Relaxed structures: Ca2Pb3Si3

In Ca2Pb3Si3, every Si atom was replaced by Ga, Ge or Sn. Each began in the structure of Ca2Pb3Si3, and the atoms and the lattice relaxed within its symmetry.

Ca2Pb3Ga3 (P-4m2), held on the lattice of Ca2Pb3Si3, relaxed in PBEsol (GPAW):
{"group": "P-4m2", "cell": {"a": 4.514, "c": 9.09}, "sites": [["Ca", "1a", 0, 0, 0], ["Ca", "1d", 0, 0, 0.5], ["Ga", "1c", 0.5, 0.5, 0.5], ["Ga", "2g", 0, 0.5, 0.7372], ["Pb", "1b", 0.5, 0.5, 0], ["Pb", "2g", 0, 0.5, 0.2612]]}
